Crystal record: Fe3Co5 (Pmm2)

Fe3Co5 was modelled from Fe3Ni5 (Pmm2; itself made from Ni by substitution) by replacing Ni by Co.

PBE: plane-wave DFT (GPAW), gave the structure
TPSS: meta-GGA DFT (VASP), at the PBE geometry

Computing times, on virtual CPUs of a shared server
Method | k-points | One run
PBE (GPAW) | 14×5×7 | 5.4 min on 8 CPUs
TPSS (VASP) | 14×5×7 | not given
One run is the wall time to compute the 8-atom cell from scratch, at fixed geometry with those k-points, plus any analysis of its bands, orbitals and charges, which differs between methods.

The density of states is a broadened average over interpolated bands, and can be 20% or more from the value at the Fermi level itself. The spins were started parallel, and another order may lie lower.

The crystal is orthorhombic (Pmm2). Its primitive cell in POSCAR format:
Fe3Co5
1.0
2.5031 0 0
0 7.2578 0
0 0 4.9922
Fe Co
3 5
Direct
0 0 0.9951
0.5 0.2591 0.2536
0.5 0.7409 0.2536
0 0.5 0.9943
0 0.5 0.5086
0.5 0.7464 0.7496
0 0 0.4957
0.5 0.2536 0.7496

In PBE it is unstable against its elements.

Formation energy (eV/atom): PBE gives 0.032
Spin moment per atom (μB): PBE gives 1.97, TPSS gives 2.00
Volume per atom (Å³): PBE gives 11.34
Density of states at E_F (states/eV per atom): PBE gives 0.89, TPSS gives 0.76

It has no band gap in PBE, and the states at the Fermi level are mainly Co d and Fe d. The machine-learned potential MACE-MPA-0 has no result, as it relaxes the crystal to another structure.